Crystal record: W2VMoSi8 (P-1)

This crystal was built from WMoSi4 (C2/m; itself made from WSi2 by substitution) by replacing 50% of the Mo by V in an ordered pattern.

We optimised the atoms and lattice with plane-wave PBEsol in VASP, keeping the symmetry. For comparison we relaxed it with the machine-learned potential PET-OMAD-S.

Computing times, on virtual CPUs of a shared server
Method | k-points | One run
PBEsol (VASP) | 7×5×5 | 3.2 min on 4 CPUs
r2SCAN (VASP) | 7×5×5 | 7.3 min on 4 CPUs
PET-OMAD-S | n/a | under 1 s on 1 CPU
One run is the wall time to compute the 12-atom cell from scratch, at fixed geometry with those k-points, plus any analysis of its bands, orbitals and charges, which differs between methods.

The density of states is a broadened average over interpolated bands, and can be 20% or more from the value at the Fermi level itself.

data_W2VMoSi8
_symmetry_space_group_name_H-M 'P-1'
_symmetry_Int_Tables_number 2
_cell_length_a 4.505
_cell_length_b 6.362
_cell_length_c 6.364
_cell_angle_alpha 104.49
_cell_angle_beta 110.68
_cell_angle_gamma 100.36
loop_
_atom_site_label
_atom_site_fract_x
_atom_site_fract_y
_atom_site_fract_z
Si1 0.5031 0.1739 0.1651
Si2 0.4991 0.1685 0.6705
Si3 0.0021 0.3374 0.0816
Si4 0.0077 0.3358 0.5896
V1 0.5 0.5 0
Mo1 0.5 0.5 0.5
W1 0.0004 0.0006 0.2497

At 0 K, PET-OMAD-S finds no imaginary vibration in a supercell of 24 atoms.

Method | Formation energy (eV/atom) | Volume per atom (Å³) | Bulk modulus (GPa) | Density of states within 0.4 eV of E_F (states/eV per atom)
PBEsol | −0.512 | 13.15 | n/a | 0.25
PET-OMAD-S | −0.513 | 13.14 | 202 | n/a

It has no band gap in PBEsol, and the states at the Fermi level are mainly V d and W d.